Computed properties of Zn2Al2O5 (Ima2)

Zn2Al2O5 was modelled from Ca2Al2O5 (Ima2) by replacing Ca by Zn.

We optimised the atoms and lattice with plane-wave r2SCAN in our DFT code, keeping the symmetry. We then ran the hybrid HSE06 (our DFT code) on the result. For comparison we relaxed it with PBEsol (our DFT code).

Computing times, on virtual CPUs of a shared AMD EPYC server
Method | k-points | One run
r2SCAN (our DFT code) | 4×4×4 | 44 s on 1 CPU
PBEsol (our DFT code) | 4×4×4 | 30 s on 1 CPU
MS1 (VASP) | 4×4×4 | not given
r2SCAN+D3(BJ) (our DFT code) | 4×4×4 | 22 s on 1 CPU
DD-r2SCANH (VASP) | 2×2×2 | not given
HSE06 (our DFT code) | 3×3×3 | 64 s on 1 CPU
One run is the wall time to compute the 18-atom cell from scratch, at fixed geometry with those k-points, plus any analysis of its bands, orbitals and charges, which differs between methods. One run of DD-r2SCANH (VASP) leaves out the run for its permittivity. Semilocal runs correct the energies, forces and stresses of HSE06 (our DFT code) for a coarse k-mesh, and a single run's time leaves them out.

A machine-learned potential finds that this structure, once disturbed, distorts and gains at least 29 meV per atom. The HSE06 k-mesh is coarse, which can put its gap about 0.05 eV off.

data_Zn2Al2O5
_symmetry_space_group_name_H-M 'Ima2'
_symmetry_Int_Tables_number 46
_cell_length_a 13.241
_cell_length_b 5.046
_cell_length_c 5.277
_cell_angle_alpha 90
_cell_angle_beta 90
_cell_angle_gamma 90
loop_
_atom_site_label
_atom_site_fract_x
_atom_site_fract_y
_atom_site_fract_z
O1 0.25 0.1532 0.1232
O2 0.0394 0.2498 0.267
O3 0.1384 0.6304 0.0228
Al1 0 0 0.5145
Al2 0.25 0.0368 0.4513
Zn1 0.113 0.4957 0.4984

Property | r2SCAN | HSE06 | PBEsol
Band gap (eV) | 2.89 | 3.95 | 2.24
Formation energy (eV/atom) | −2.451 | n/a | −2.257
Volume per atom (Å³) | 9.79 | n/a | 9.81
Harmonic-mean electron mass (m_e) | 0.334 | 0.334 | 0.313
Long-wavelength refractive index | 1.90 | n/a | 2.00
Highest TO phonon at Γ (cm⁻¹) | 824 | n/a | 797

In r2SCAN the gap is nearly direct; the valence edge is mainly O p; the conduction edge is mainly Zn s and O s. The hybrid DD-r2SCANH in the program VASP disagrees on the band gap, giving 5.34 eV.

At 0 K, r2SCAN finds it unstable, with imaginary vibration at the zone centre (down to 90i cm⁻¹).